Relaxed structures: Sn2Ge6Se3Te5

The amount of Ga in Sn2Ge6Se3Te5 was varied, by putting it in place of one Ge atom (site 3 of 6) in cells of 32 and 16 atoms. In each cell the atoms and the lattice relaxed.

Sn2Ge6Se3Te5 (Pm), relaxed in PBEsol (VASP):
{"group": "Pm", "cell": {"a": 4.272, "b": 4.128, "c": 23.837, "beta": 91.27}, "sites": [["Ge", "1a", 0.9897, 0, 0.4994], ["Ge", "1a", 0.9899, 0, 0.0015], ["Ge", "1a", 0.9942, 0, 0.2511], ["Ge", "1a", 0.9951, 0, 0.7581], ["Ge", "1b", 0.459, 0.5, 0.87], ["Ge", "1b", 0.4951, 0.5, 0.3751], ["Se", "1a", 0.0215, 0, 0.1121], ["Se", "1a", 0.0548, 0, 0.8675], ["Se", "1b", 0.5926, 0.5, 0.7518], ["Sn", "1b", 0.4936, 0.5, 0.12], ["Sn", "1b", 0.5432, 0.5, 0.6335], ["Te", "1a", 0.0433, 0, 0.3695], ["Te", "1a", 0.0483, 0, 0.6191], ["Te", "1b", 0.5289, 0.5, 0.9884], ["Te", "1b", 0.5402, 0.5, 0.4937], ["Te", "1b", 0.5466, 0.5, 0.2472]]}

Sn2Ge6Se3Te5 (Pm), relaxed in vdW-DF3-opt2 (Quantum ESPRESSO):
{"group": "Pm", "cell": {"a": 4.352, "b": 4.165, "c": 24.178, "beta": 92.21}, "sites": [["Ge", "1a", 0.98, 0, 0.0017], ["Ge", "1a", 0.9853, 0, 0.2518], ["Ge", "1a", 0.9876, 0, 0.5006], ["Ge", "1a", 0.9967, 0, 0.7582], ["Ge", "1b", 0.4578, 0.5, 0.8707], ["Ge", "1b", 0.4893, 0.5, 0.3757], ["Se", "1a", 0.0216, 0, 0.1111], ["Se", "1a", 0.0604, 0, 0.8668], ["Se", "1b", 0.6022, 0.5, 0.751], ["Sn", "1b", 0.4845, 0.5, 0.1203], ["Sn", "1b", 0.5489, 0.5, 0.6336], ["Te", "1a", 0.0459, 0, 0.3692], ["Te", "1a", 0.0552, 0, 0.6192], ["Te", "1b", 0.5293, 0.5, 0.9882], ["Te", "1b", 0.5455, 0.5, 0.2466], ["Te", "1b", 0.5455, 0.5, 0.4934]]}

Sn2Ge6Se3Te5 (Pm), relaxed in AM05 (SIESTA):
{"group": "Pm", "cell": {"a": 4.321, "b": 4.156, "c": 24.071, "beta": 91.57}, "sites": [["Ge", "1a", 0.0004, 0, 0.7577], ["Ge", "1a", 0.9847, 0, 0.0011], ["Ge", "1a", 0.9892, 0, 0.4994], ["Ge", "1a", 0.9894, 0, 0.2515], ["Ge", "1b", 0.462, 0.5, 0.8708], ["Ge", "1b", 0.4912, 0.5, 0.3753], ["Se", "1a", 0.0176, 0, 0.1116], ["Se", "1a", 0.058, 0, 0.8675], ["Se", "1b", 0.6, 0.5, 0.7514], ["Sn", "1b", 0.4877, 0.5, 0.1208], ["Sn", "1b", 0.5448, 0.5, 0.6333], ["Te", "1a", 0.0426, 0, 0.3694], ["Te", "1a", 0.0507, 0, 0.6184], ["Te", "1b", 0.5291, 0.5, 0.9887], ["Te", "1b", 0.5427, 0.5, 0.4936], ["Te", "1b", 0.5457, 0.5, 0.2475]]}

Ga substituting for Ge (site 3 of 6) in Sn2Ge6Se3Te5 (Pm), 8.33% Ga, relaxed in r2SCAN (VASP):
32
Lattice="-4.4406 4.152 0.0203 -4.4406 -4.152 0.0203 2.6454 0 24.1581" pbc="T T T"
Ge -4.525 0.002 0.036
Ge -0.084 -0.002 0.016
Se -4.416 0.002 2.622
Se 0.025 -0.002 2.602
Sn -2.53 -2.076 2.921
Sn -2.54 2.076 2.918
Te -2.521 -2.076 5.984
Te -2.535 2.076 6.011
Ge -5.089 0.022 6.186
Ge -0.648 -0.022 6.165
Te -0.52 -0.033 8.933
Te -4.961 0.033 8.953
Ga -2.972 -2.076 9.081
Ge -3.086 2.076 9.061
Te -2.885 2.076 11.936
Te -2.883 -2.076 11.959
Ge -5.461 0.011 12.179
Ge -1.02 -0.011 12.158
Te -5.28 -0.005 15.037
Te -0.839 0.005 15.017
Sn -3.122 -2.076 15.293
Sn -3.135 2.076 15.299
Se -3.044 -2.076 18.133
Se -3.043 2.076 18.129
Ge -5.826 0 18.34
Ge -1.385 0 18.32
Se -5.619 -0.004 20.941
Se -1.179 0.004 20.921
Ge -3.956 -2.076 21.077
Ge -3.952 2.076 21.078
Te -3.807 -2.076 23.92
Te -3.802 2.076 23.91

Ga substituting for Ge (site 3 of 6) in Sn2Ge6Se3Te5 (Pm), 8.33% Ga, relaxed in PBEsol (VASP):
32
Lattice="-4.2556 4.1427 -0.1111 -4.2556 -4.1427 -0.1111 3.2479 0 23.7008" pbc="T T T"
Ge -4.263 0.005 -0.109
Ge -0.008 -0.005 0.002
Se -4.259 0.001 2.548
Se -0.004 -0.001 2.659
Sn -2.284 -2.071 2.772
Sn -2.307 2.071 2.759
Te -2.202 -2.071 5.793
Ge -4.508 0.042 5.775
Te -2.194 2.071 5.83
Ge -0.253 -0.042 5.886
Te -4.483 0.027 8.613
Te -0.227 -0.027 8.724
Ge -2.553 2.071 8.745
Ga -2.481 -2.071 8.781
Te -2.413 -2.071 11.644
Te -2.415 2.071 11.591
Ge -4.727 0.018 11.69
Ge -0.471 -0.018 11.801
Te -4.656 0 14.587
Te -0.4 0 14.698
Sn -2.571 -2.071 14.814
Sn -2.574 2.071 14.831
Se -2.569 -2.071 17.689
Se -2.572 2.071 17.688
Ge -5.109 0.002 17.755
Ge -0.854 -0.002 17.866
Ge -3.189 -2.071 20.431
Se -4.908 -0.001 20.386
Ge -3.182 2.071 20.441
Se -0.653 0.001 20.497
Te -2.991 -2.071 23.283
Te -2.992 2.071 23.282

Ga substituting for Ge (site 3 of 6) in Sn2Ge6Se3Te5 (Pm), 8.33% Ga, relaxed in vdW-DF3-opt2 (Quantum ESPRESSO):
32
Lattice="-4.3396 4.176 -0.0769 -4.3396 -4.176 -0.0769 3.1137 0 24.0313" pbc="T T T"
Ge -4.38 0.003 -0.06
Ge -0.041 -0.003 0.017
Se -4.334 0.002 2.594
Se 0.005 -0.002 2.67
Sn -2.364 -2.088 2.832
Sn -2.385 2.088 2.824
Te -2.282 -2.088 5.871
Ge -4.697 0.025 5.943
Te -2.282 2.088 5.912
Ge -0.357 -0.025 6.02
Te -4.633 0.034 8.774
Ga -2.627 -2.088 8.929
Te -0.293 -0.034 8.851
Ge -2.701 2.088 8.905
Te -2.557 -2.088 11.833
Te -2.567 2.088 11.784
Ge -4.988 0.016 11.93
Ge -0.649 -0.016 12.007
Te -4.862 0 14.83
Te -0.522 0 14.907
Sn -2.745 -2.088 15.079
Sn -2.747 2.088 15.092
Se -2.721 -2.088 17.965
Se -2.719 2.088 17.958
Ge -5.348 0.003 18.074
Ge -1.009 -0.003 18.151
Se -5.137 -0.003 20.712
Ge -3.419 -2.088 20.788
Se -0.798 0.003 20.789
Ge -3.414 2.088 20.795
Te -3.227 2.088 23.646
Te -3.226 -2.088 23.654

Ga substituting for Ge (site 3 of 6) in Sn2Ge6Se3Te5 (Pm), 8.33% Ga, relaxed in AM05 (SIESTA):
32
Lattice="-4.3073 4.1708 -0.1015 -4.3073 -4.1708 -0.1015 3.2277 0 23.8986" pbc="T T T"
Se -4.311 0.002 2.568
Se -0.003 -0.002 2.67
Sn -2.331 -2.085 2.824
Sn -2.346 2.085 2.805
Ge -4.597 0.032 5.844
Te -2.229 -2.085 5.871
Ge -0.29 -0.032 5.946
Te -2.222 2.085 5.89
Te -4.551 0.03 8.695
Te -0.243 -0.03 8.796
Ge -2.625 2.085 8.836
Ga -2.573 -2.085 8.866
Te -2.472 -2.085 11.744
Te -2.484 2.085 11.707
Ge -4.846 0.007 11.804
Ge -0.539 -0.007 11.906
Te -4.757 -0.002 14.704
Te -0.449 0.002 14.806
Sn -2.655 -2.085 14.938
Sn -2.665 2.085 14.963
Se -2.616 -2.085 17.834
Se -2.62 2.085 17.84
Ge -5.199 0.004 17.912
Ge -0.892 -0.004 18.013
Ge -3.265 -2.085 20.634
Se -4.999 -0.001 20.577
Ge -3.258 2.085 20.645
Se -0.692 0.001 20.679
Te -3.062 -2.085 23.496
Te -3.066 2.085 23.502
Ge -1.101 0.004 23.788
Ge 3.207 -0.004 23.89

Ga substituting for Ge (site 3 of 6) in Sn2Ge6Se3Te5 (Pm), 16.7% Ga, relaxed in r2SCAN (VASP):
16
Lattice="0 -4.136 0 -4.3886 0 0.0378 1.8903 0 -24.4499" pbc="T T T"
Ge 1.782 0 -24.414
Se -2.537 0 -21.799
Sn -0.635 -2.068 -21.473
Te -0.728 -2.068 -18.437
Ge 1.157 0 -18.18
Te -3.157 0 -15.394
Ga -1.085 -2.068 -15.206
Te -1.048 -2.068 -12.35
Ge 0.827 0 -12.156
Te -3.355 0 -9.278
Sn -1.189 -2.068 -8.937
Se -1.107 -2.068 -6.136
Ge -3.842 0 -5.872
Se -3.77 0 -3.283
Ge -2.1 -2.068 -3.093
Te -2.035 -2.068 -0.29

Ga substituting for Ge (site 3 of 6) in Sn2Ge6Se3Te5 (Pm), 16.7% Ga, relaxed in PBEsol (VASP):
16
Lattice="0 -4.0998 0 -4.2401 0 -0.0976 1.0765 0 -23.9158" pbc="T T T"
Ge 1.053 0 -23.881
Se -3.196 0 -21.355
Sn -1.169 -2.05 -21.096
Te -1.184 -2.05 -18.081
Ge 0.776 0 -17.872
Te -3.46 0 -15.176
Ga -1.376 -2.05 -14.969
Te -1.43 -2.05 -12.12
Ge 0.519 0 -11.963
Te -3.626 0 -9.201
Sn -1.531 -2.05 -8.805
Se -1.472 -2.05 -5.983
Ge 0.255 0 -5.786
Se -3.867 0 -3.281
Ge -2.125 -2.05 -3.163
Te -2.004 -2.05 -0.347

Ga substituting for Ge (site 3 of 6) in Sn2Ge6Se3Te5 (Pm), 16.7% Ga, relaxed in vdW-DF3-opt2 (Quantum ESPRESSO):
16
Lattice="0 -4.1477 0 -4.3079 0 -0.0637 1.2914 0 -24.2619" pbc="T T T"
Ge 1.23 0 -24.226
Se -3.064 0 -21.657
Sn -1.057 -2.074 -21.382
Te -1.066 -2.074 -18.348
Ge 0.87 0 -18.108
Te -3.406 0 -15.371
Ga -1.302 -2.074 -15.162
Te -1.331 -2.074 -12.28
Ge 0.585 0 -12.103
Te -3.574 0 -9.29
Sn -1.446 -2.074 -8.911
Se -1.387 -2.074 -6.075
Ge -3.975 0 -5.929
Se -3.863 0 -3.31
Ge -2.128 -2.074 -3.171
Te -2.023 -2.074 -0.341

Ga substituting for Ge (site 3 of 6) in Sn2Ge6Se3Te5 (Pm), 16.7% Ga, relaxed in AM05 (SIESTA):
16
Lattice="0 -4.1424 0 -4.2737 0 -0.0872 1.1468 0 -24.1464" pbc="T T T"
Ge 1.1 0 -24.122
Se -3.178 0 -21.56
Sn -1.147 -2.071 -21.278
Te -1.141 -2.071 -18.243
Ge 0.811 0 -18.048
Te -3.456 0 -15.32
Ga -1.367 -2.071 -15.09
Te -1.412 -2.071 -12.235
Ge 0.536 0 -12.067
Te -3.614 0 -9.3
Sn -1.502 -2.071 -8.892
Se -1.443 -2.071 -6.043
Ge -3.981 0 -5.931
Se -3.876 0 -3.299
Ge -2.121 -2.071 -3.174
Te -2.013 -2.071 -0.341
